Orthorhombic PdCo2IrGe2 from first principles

PdCo2IrGe2 was derived from PdCo2NiGe2 (P-6m2; itself made from Co2Ge by substitution) by replacing Ni by Pt, then replacing Pt by Ir.

How was it computed?
PBEsol: plane-wave DFT, gave the structure
HSE06: hybrid DFT, at the PBEsol geometry
MACE-MPA-0: machine-learned potential, relaxed for itself
r2SCAN: meta-GGA DFT, relaxed for itself

Computing times, on virtual CPUs of a shared Intel Xeon server
Method | k-points | One run
PBEsol | 7×6×5 | 3.4 min on 4 CPUs
r2SCAN | 7×6×5 | 1.7 min on 6 CPUs
HSE06 | 7×6×5 | 6.8 min on 16 CPUs
MACE-MPA-0 | n/a | under 1 s on 1 CPU
PBEsol+DMFT (w2dynamics) | 10×10×8 | not given
One run is the wall time to compute the 12-atom cell from scratch, at fixed geometry with those k-points, plus any analysis of its bands, orbitals and charges, which differs between methods. DMFT's k-points and times are for primitive cells, which can have fewer atoms, and one run covers its bands and all the iterations of its loop.

A machine-learned potential finds that this structure, once disturbed, distorts and gains at least 53 meV per atom. HSE06 tends to make a metal's bands too wide and its moments too large, so a GGA is often nearer to measurement. The density of states is a broadened average over interpolated bands, and can be 20% or more from the value at the Fermi level itself. Bulk PdCo2IrGe2 was computed with one antiparallel order, which can lower its symmetry. At its relaxed geometry under PBEsol, the parallel order ends about 25 meV per magnetic atom higher, and no other order was tried.

What does the calculation predict?
Property | Method and value
Formation energy (eV/atom) | PBEsol gives −0.115, MACE-MPA-0 gives −0.101, r2SCAN gives −0.092
Volume per atom (Å³) | PBEsol gives 13.15, MACE-MPA-0 gives 13.52, r2SCAN gives 13.57
Density of states within 0.4 eV of E_F (states/eV per atom) | PBEsol gives 0.84, HSE06 gives 0.26, r2SCAN gives 0.45

It has no band gap in PBEsol, and the states at the Fermi level are mainly Co d. It has none in HSE06 either. Dynamical mean-field theory (PBEsol+DMFT in w2dynamics; U = 7.3 eV and J = 0.88 eV on Co d; U = 5.1 eV and J = 0.7 eV on Pd d) describes the paramagnet at 600 K. Such results depend on U and J. The paramagnet is a Fermi liquid. It has a mass enhancement of 2.1 and unscreened d moments of up to 0.7 μB.

What is known of its stability?
At 0 K, MACE-MPA-0 finds it unstable against strain.

Where are the atoms?
Orthorhombic, Amm2 (No. 38), with a = 5.108 Å, b = 4.417 Å, c = 6.993 Å
Co 4c (0.250, 0, 0.999)
Ir 2a (0, 0, 0.357)
Ge 2a (0, 0, 0.699), 2b (1/2, 0, 0.302)
Pd 2b (1/2, 0, 0.644)